Relaxed structures: CrMoN2

The Cr and Mo atoms of CrMoN2 were arranged in different patterns on the sites that they share. All patterns used one cell of 16 atoms with 8 of these sites, and the atoms and the lattice relaxed.

CrMoN2 (Cc), relaxed in LDA (CP2K) (doubtful):
{"group": "Cc", "cell": {"a": 5.495, "b": 9.577, "c": 5.348, "beta": 90.08}, "sites": [["Cr", "4a", 0.2615, 0.239, 0.0064], ["Cr", "4a", 0.4985, 0.4904, 0.5177], ["Mo", "4a", 0.0007, 0.4905, 0.5077], ["Mo", "4a", 0.2373, 0.2558, 0.5071], ["N", "4a", 0.0006, 0.3303, 0.7762], ["N", "4a", 0.0011, 0.1632, 0.2574], ["N", "4a", 0.239, 0.0814, 0.7579], ["N", "4a", 0.2614, 0.4153, 0.2425]]}

CrMoN2 (Pnnm), relaxed in PBE (VASP) (doubtful):
{"group": "Pnnm", "cell": {"a": 4.835, "b": 5.432, "c": 2.797}, "sites": [["Cr", "2c", 0, 0.5, 0], ["Mo", "2a", 0, 0, 0], ["N", "4g", 0.1643, 0.7437, 0.5]]}

CrMoN2 (Pnnm), relaxed in LDA (CP2K) (doubtful):
{"group": "Pnnm", "cell": {"a": 4.751, "b": 5.367, "c": 2.75}, "sites": [["Cr", "2c", 0, 0.5, 0], ["Mo", "2a", 0, 0, 0], ["N", "4g", 0.1631, 0.7421, 0.5]]}

CrMoN2 (P-3m1), P-3m1 order with 62% unlike pairs, spin-polarized, unstable to distortion according to a learned potential, relaxed in PBE (VASP) (doubtful: the cells may differ in a second way, such as a distortion that only some of them made, so their differences needn't come from the stated change):
{"group": "P-3m1", "cell": {"a": 5.591, "c": 5.426}, "sites": [["Cr", "1a", 0, 0, 0], ["Cr", "3f", 0, 0.5, 0.5], ["Mo", "1b", 0, 0, 0.5], ["Mo", "3e", 0, 0.5, 0], ["N", "2d", "1/3", "2/3", 0.7322], ["N", "6i", 0.1673, 0.3346, 0.2563]]}

CrMoN2 (P-3m1), P-3m1 order with 62% unlike pairs, spin-polarized, unstable to distortion according to a learned potential, relaxed in LDA (CP2K) (doubtful):
{"group": "P-3m1", "cell": {"a": 5.496, "c": 5.357}, "sites": [["Cr", "1a", 0, 0, 0], ["Cr", "3f", 0, 0.5, 0.5], ["Mo", "1b", 0, 0, 0.5], ["Mo", "3e", 0, 0.5, 0], ["N", "2d", "1/3", "2/3", 0.7291], ["N", "6i", 0.1676, 0.3352, 0.2573]]}

CrMoN2 (P-3m1), P-3m1 order with 25% unlike pairs, relaxed in PBE (VASP) (doubtful):
{"group": "P-3m1", "cell": {"a": 2.798, "c": 5.395}, "sites": [["Cr", "1a", 0, 0, 0], ["Mo", "1b", 0, 0, 0.5], ["N", "2d", "1/3", "2/3", 0.768]]}

CrMoN2 (P-3m1), P-3m1 order with 25% unlike pairs, relaxed in LDA (CP2K) (doubtful):
{"group": "P-3m1", "cell": {"a": 2.751, "c": 5.324}, "sites": [["Cr", "1b", 0, 0, 0.5], ["Mo", "1a", 0, 0, 0], ["N", "2d", "1/3", "2/3", 0.2709]]}
